Relaxed structures: PtSn2

In PtSn2, one Pt atom in 8 was replaced by Fe or Cu. All runs used one cell of 24 atoms, in which the atoms and the lattice relaxed.

PtSn2 (Fm-3m), relaxed in HSE03:
{"group": "Fm-3m", "cell": {"a": 6.476}, "sites": [["Pt", "4a", 0, 0, 0], ["Sn", "8c", 0.25, 0.25, 0.25]]}

Fe substituting for Pt in PtSn2 (Fm-3m), 1 in 8, relaxed in r2SCAN:
{"group": "Fm-3m", "cell": {"a": 12.853}, "sites": [["Fe", "4a", 0, 0, 0], ["Pt", "4b", 0, 0, 0.5], ["Pt", "24d", 0, 0.25, 0.25], ["Sn", "32f", 0.1207, 0.1207, 0.1207], ["Sn", "32f", 0.1261, 0.1261, 0.3739]]}

Fe substituting for Pt in PtSn2 (Fm-3m), 1 in 8, relaxed in PBEsol:
{"group": "Fm-3m", "cell": {"a": 12.808}, "sites": [["Fe", "4a", 0, 0, 0], ["Pt", "4b", 0, 0, 0.5], ["Pt", "24d", 0, 0.25, 0.25], ["Sn", "32f", 0.1207, 0.1207, 0.1207], ["Sn", "32f", 0.1261, 0.1261, 0.3739]]}

Fe substituting for Pt in PtSn2 (Fm-3m), 1 in 8, relaxed in r2SCAN+SOC:
{"group": "Fm-3m", "cell": {"a": 12.844}, "sites": [["Fe", "4a", 0, 0, 0], ["Pt", "4b", 0, 0, 0.5], ["Pt", "24d", 0, 0.25, 0.25], ["Sn", "32f", 0.1207, 0.1207, 0.1207], ["Sn", "32f", 0.1261, 0.1261, 0.3739]]}

Fe substituting for Pt in PtSn2 (Fm-3m), 1 in 8, relaxed in HSE06:
{"group": "Fm-3m", "cell": {"a": 12.813}, "sites": [["Fe", "4a", 0, 0, 0], ["Pt", "4b", 0, 0, 0.5], ["Pt", "24d", 0, 0.25, 0.25], ["Sn", "32f", 0.1207, 0.1207, 0.1207], ["Sn", "32f", 0.1262, 0.1262, 0.3738]]}

Fe substituting for Pt in PtSn2 (Fm-3m), 1 in 8, relaxed in HSE03:
{"group": "Fm-3m", "cell": {"a": 12.836}, "sites": [["Fe", "4a", 0, 0, 0], ["Pt", "4b", 0, 0, 0.5], ["Pt", "24d", 0, 0.25, 0.25], ["Sn", "32f", 0.1208, 0.1208, 0.1208], ["Sn", "32f", 0.1262, 0.1262, 0.3738]]}

Cu substituting for Pt in PtSn2 (Fm-3m), 1 in 8, relaxed in r2SCAN:
{"group": "Fm-3m", "cell": {"a": 12.953}, "sites": [["Cu", "4a", 0, 0, 0], ["Pt", "4b", 0, 0, 0.5], ["Pt", "24d", 0, 0.25, 0.25], ["Sn", "32f", 0.1238, 0.1238, 0.1238], ["Sn", "32f", 0.1254, 0.1254, 0.3746]]}

Cu substituting for Pt in PtSn2 (Fm-3m), 1 in 8, relaxed in PBEsol:
{"group": "Fm-3m", "cell": {"a": 12.895}, "sites": [["Cu", "4a", 0, 0, 0], ["Pt", "4b", 0, 0, 0.5], ["Pt", "24d", 0, 0.25, 0.25], ["Sn", "32f", 0.1238, 0.1238, 0.1238], ["Sn", "32f", 0.1254, 0.1254, 0.3746]]}

Cu substituting for Pt in PtSn2 (Fm-3m), 1 in 8, relaxed in r2SCAN+SOC:
{"group": "Fm-3m", "cell": {"a": 12.942}, "sites": [["Cu", "4a", 0, 0, 0], ["Pt", "4b", 0, 0, 0.5], ["Pt", "24d", 0, 0.25, 0.25], ["Sn", "32f", 0.1239, 0.1239, 0.1239], ["Sn", "32f", 0.1254, 0.1254, 0.3746]]}

Cu substituting for Pt in PtSn2 (Fm-3m), 1 in 8, relaxed in HSE06:
{"group": "Fm-3m", "cell": {"a": 12.935}, "sites": [["Cu", "4a", 0, 0, 0], ["Pt", "4b", 0, 0, 0.5], ["Pt", "24d", 0, 0.25, 0.25], ["Sn", "32f", 0.1242, 0.1242, 0.1242], ["Sn", "32f", 0.1253, 0.1253, 0.3747]]}

Cu substituting for Pt in PtSn2 (Fm-3m), 1 in 8, relaxed in HSE03:
{"group": "Fm-3m", "cell": {"a": 12.953}, "sites": [["Cu", "4a", 0, 0, 0], ["Pt", "4b", 0, 0, 0.5], ["Pt", "24d", 0, 0.25, 0.25], ["Sn", "32f", 0.1242, 0.1242, 0.1242], ["Sn", "32f", 0.1253, 0.1253, 0.3747]]}
